Relaxed structures: NaAuTe

In NaAuTe, one Te atom in 8 was replaced by Sb or I. All runs used one cell of 24 atoms, in which the atoms and the lattice relaxed.

NaAuTe (P63/mmc), relaxed in PBE+D3(BJ) (SIESTA) (doubtful: it relaxed to a cell whose proportions differ from the given one's by over 8%):
{"group": "P6_3/mmc", "cell": {"a": 4.723, "c": 7.643}, "sites": [["Au", "2d", "1/3", "2/3", 0.75], ["Na", "2a", 0, 0, 0], ["Te", "2c", "1/3", "2/3", 0.25]]}

Sb substituting for Te in NaAuTe (P63/mmc), 1 in 8, relaxed in PBEsol (VASP):
24
Lattice="0 0 8.5524 9.2085 0 0 4.6042 7.9844 0" pbc="T T T"
Au 2.302 1.329 2.138
Au 6.906 1.325 2.138
Te 4.611 2.665 2.138
Te 9.201 2.665 2.138
Au 4.601 5.323 2.138
Au 9.212 5.323 2.138
Te 6.906 6.646 2.138
Te 11.511 6.653 2.138
Na 0.053 0.031 4.309
Na 4.551 0.031 4.309
Na 2.302 3.93 4.309
Na 6.906 3.993 4.286
Sb 2.302 1.33 6.414
Te 6.906 1.342 6.414
Au 4.559 2.638 6.414
Au 9.253 2.638 6.414
Te 4.615 5.317 6.414
Te 9.198 5.317 6.414
Au 6.906 6.707 6.414
Au 11.511 6.656 6.414
Na 0.053 0.031 8.519
Na 4.551 0.031 8.519
Na 2.302 3.93 8.519
Na 6.906 3.993 8.542

I substituting for Te in NaAuTe (P63/mmc), 1 in 8, relaxed in PBEsol (VASP):
24
Lattice="0 -0.0078 8.4399 9.2817 0 0 4.6409 8.0498 -0.0074" pbc="T T T"
Na 6.947 4.007 0.055
Te 4.631 2.686 2.026
Te 9.264 2.686 2.026
Te 6.947 6.701 2.013
Te 11.588 6.708 2.002
Au 2.307 1.338 2.129
Au 6.947 1.332 2.248
Au 4.62 5.369 2.245
Au 9.275 5.369 2.245
Na 0.044 0.032 4.136
Na 4.569 0.032 4.136
Na 2.306 3.955 4.133
Na 6.947 4.039 4.097
Te 6.947 1.05 6.19
I 2.306 1.342 6.192
Te 4.376 5.514 6.194
Te 9.518 5.514 6.194
Au 5.116 2.968 6.3
Au 8.778 2.968 6.3
Au 6.947 6.142 6.346
Au 11.588 6.721 7.728
Na 0.211 0.134 8.353
Na 4.402 0.134 8.353
Na 2.307 3.772 8.352
